Relaxed structures: YbAgBi

In YbAgBi, one Bi atom in 12 was replaced by As, In or Pb. All runs used one cell of 36 atoms, in which the atoms and the lattice relaxed.

YbAgBi (P63mc), relaxed in PBEsol:
{"group": "P6_3mc", "cell": {"a": 4.803, "c": 7.516}, "sites": [["Ag", "2b", "1/3", "2/3", 0.1839], ["Bi", "2b", "1/3", "2/3", 0.7791], ["Yb", "2a", 0, 0, 0.0005]]}

YbAgBi (P63mc), relaxed in r2SCAN+rVV10:
{"group": "P6_3mc", "cell": {"a": 4.815, "c": 7.604}, "sites": [["Ag", "2b", "1/3", "2/3", 0.1827], ["Bi", "2b", "1/3", "2/3", 0.7803], ["Yb", "2a", 0, 0, 0.0005]]}

As substituting for Bi in YbAgBi (P63mc), 1 in 12, relaxed in r2SCAN:
{"group": "P31m", "cell": {"a": 8.328, "c": 15.403}, "sites": [["Ag", "1a", 0, 0, 0.089], ["Ag", "1a", 0, 0, 0.6076], ["Ag", "2b", "1/3", "2/3", 0.0925], ["Ag", "2b", "1/3", "2/3", 0.5827], ["Ag", "3c", 0, 0.3113, 0.3463], ["Ag", "3c", 0, 0.3341, 0.8394], ["As", "1a", 0, 0, 0.395], ["Bi", "1a", 0, 0, 0.8896], ["Bi", "2b", "1/3", "2/3", 0.3885], ["Bi", "2b", "1/3", "2/3", 0.8908], ["Bi", "3c", 0, 0.3302, 0.1426], ["Bi", "3c", 0, 0.3387, 0.6384], ["Yb", "3c", 0, 0.6596, 0.252], ["Yb", "3c", 0, 0.6659, 0.0007], ["Yb", "3c", 0, 0.6675, 0.7486], ["Yb", "3c", 0, 0.69, 0.4955]]}

As substituting for Bi in YbAgBi (P63mc), 1 in 12, relaxed in PBEsol:
{"group": "P31m", "cell": {"a": 8.275, "c": 14.957}, "sites": [["Ag", "1a", 0, 0, 0.0906], ["Ag", "1a", 0, 0, 0.5991], ["Ag", "2b", "1/3", "2/3", 0.0945], ["Ag", "2b", "1/3", "2/3", 0.5856], ["Ag", "3c", 0, 0.3106, 0.3484], ["Ag", "3c", 0, 0.3341, 0.8406], ["As", "1a", 0, 0, 0.3967], ["Bi", "1a", 0, 0, 0.8885], ["Bi", "2b", "1/3", "2/3", 0.3867], ["Bi", "2b", "1/3", "2/3", 0.89], ["Bi", "3c", 0, 0.3303, 0.142], ["Bi", "3c", 0, 0.3372, 0.6373], ["Yb", "3c", 0, 0.6604, 0.252], ["Yb", "3c", 0, 0.666, 0.0006], ["Yb", "3c", 0, 0.6677, 0.7481], ["Yb", "3c", 0, 0.6834, 0.4952]]}

In substituting for Bi in YbAgBi (P63mc), 1 in 12, relaxed in r2SCAN:
{"group": "P31m", "cell": {"a": 8.349, "c": 15.477}, "sites": [["Ag", "1a", 0, 0, 0.0927], ["Ag", "1a", 0, 0, 0.5778], ["Ag", "2b", "1/3", "2/3", 0.0911], ["Ag", "2b", "1/3", "2/3", 0.5873], ["Ag", "3c", 0, 0.3205, 0.3493], ["Ag", "3c", 0, 0.3338, 0.8383], ["Bi", "1a", 0, 0, 0.8911], ["Bi", "2b", "1/3", "2/3", 0.3888], ["Bi", "2b", "1/3", "2/3", 0.8913], ["Bi", "3c", 0, 0.3327, 0.6404], ["Bi", "3c", 0, 0.3349, 0.1424], ["In", "1a", 0, 0, 0.3902], ["Yb", "3c", 0, 0.667, 0.7488], ["Yb", "3c", 0, 0.6674, 0.0012], ["Yb", "3c", 0, 0.6689, 0.2543], ["Yb", "3c", 0, 0.672, 0.496]]}

In substituting for Bi in YbAgBi (P63mc), 1 in 12, relaxed in PBEsol:
{"group": "P31m", "cell": {"a": 8.293, "c": 15.05}, "sites": [["Ag", "1a", 0, 0, 0.0937], ["Ag", "1a", 0, 0, 0.5817], ["Ag", "2b", "1/3", "2/3", 0.0922], ["Ag", "2b", "1/3", "2/3", 0.5883], ["Ag", "3c", 0, 0.3221, 0.3493], ["Ag", "3c", 0, 0.3336, 0.8404], ["Bi", "1a", 0, 0, 0.8901], ["Bi", "2b", "1/3", "2/3", 0.3873], ["Bi", "2b", "1/3", "2/3", 0.8902], ["Bi", "3c", 0, 0.3329, 0.6393], ["Bi", "3c", 0, 0.3345, 0.1419], ["In", "1a", 0, 0, 0.3894], ["Yb", "3c", 0, 0.6667, 0.7488], ["Yb", "3c", 0, 0.6673, 0.0008], ["Yb", "3c", 0, 0.6684, 0.2533], ["Yb", "3c", 0, 0.6715, 0.4962]]}

Pb substituting for Bi in YbAgBi (P63mc), 1 in 12, relaxed in r2SCAN (doubtful):
{"group": "P31m", "cell": {"a": 8.365, "c": 15.462}, "sites": [["Ag", "1a", 0, 0, 0.0919], ["Ag", "1a", 0, 0, 0.5846], ["Ag", "2b", "1/3", "2/3", 0.0907], ["Ag", "2b", "1/3", "2/3", 0.5886], ["Ag", "3c", 0, 0.3283, 0.3445], ["Ag", "3c", 0, 0.3337, 0.8396], ["Bi", "1a", 0, 0, 0.8911], ["Bi", "2b", "1/3", "2/3", 0.3898], ["Bi", "2b", "1/3", "2/3", 0.891], ["Bi", "3c", 0, 0.3332, 0.6408], ["Bi", "3c", 0, 0.3344, 0.1416], ["Pb", "1a", 0, 0, 0.3909], ["Yb", "3c", 0, 0.6671, 0.7496], ["Yb", "3c", 0, 0.6671, 0.0009], ["Yb", "3c", 0, 0.6681, 0.2525], ["Yb", "3c", 0, 0.6699, 0.4979]]}

Pb substituting for Bi in YbAgBi (P63mc), 1 in 12, relaxed in PBEsol:
{"group": "P31m", "cell": {"a": 8.307, "c": 15.045}, "sites": [["Ag", "1a", 0, 0, 0.0928], ["Ag", "1a", 0, 0, 0.5876], ["Ag", "2b", "1/3", "2/3", 0.092], ["Ag", "2b", "1/3", "2/3", 0.5902], ["Ag", "3c", 0, 0.3292, 0.3448], ["Ag", "3c", 0, 0.3336, 0.8412], ["Bi", "1a", 0, 0, 0.89], ["Bi", "2b", "1/3", "2/3", 0.3888], ["Bi", "2b", "1/3", "2/3", 0.89], ["Bi", "3c", 0, 0.3333, 0.6398], ["Bi", "3c", 0, 0.3342, 0.1406], ["Pb", "1a", 0, 0, 0.3902], ["Yb", "3c", 0, 0.667, 0.7496], ["Yb", "3c", 0, 0.667, 0.0005], ["Yb", "3c", 0, 0.6678, 0.2516], ["Yb", "3c", 0, 0.6695, 0.498]]}

Pb substituting for Bi in YbAgBi (P63mc), 1 in 12, relaxed in r2SCAN+rVV10:
{"group": "P31m", "cell": {"a": 8.32, "c": 15.261}, "sites": [["Ag", "1a", 0, 0, 0.0921], ["Ag", "1a", 0, 0, 0.5859], ["Ag", "2b", "1/3", "2/3", 0.0912], ["Ag", "2b", "1/3", "2/3", 0.5891], ["Ag", "3c", 0, 0.3286, 0.3448], ["Ag", "3c", 0, 0.3336, 0.8404], ["Bi", "1a", 0, 0, 0.8904], ["Bi", "2b", "1/3", "2/3", 0.3892], ["Bi", "2b", "1/3", "2/3", 0.8906], ["Bi", "3c", 0, 0.3334, 0.6404], ["Bi", "3c", 0, 0.3342, 0.1413], ["Pb", "1a", 0, 0, 0.3907], ["Yb", "3c", 0, 0.6669, 0.7495], ["Yb", "3c", 0, 0.667, 0.0007], ["Yb", "3c", 0, 0.6681, 0.2522], ["Yb", "3c", 0, 0.6699, 0.4979]]}
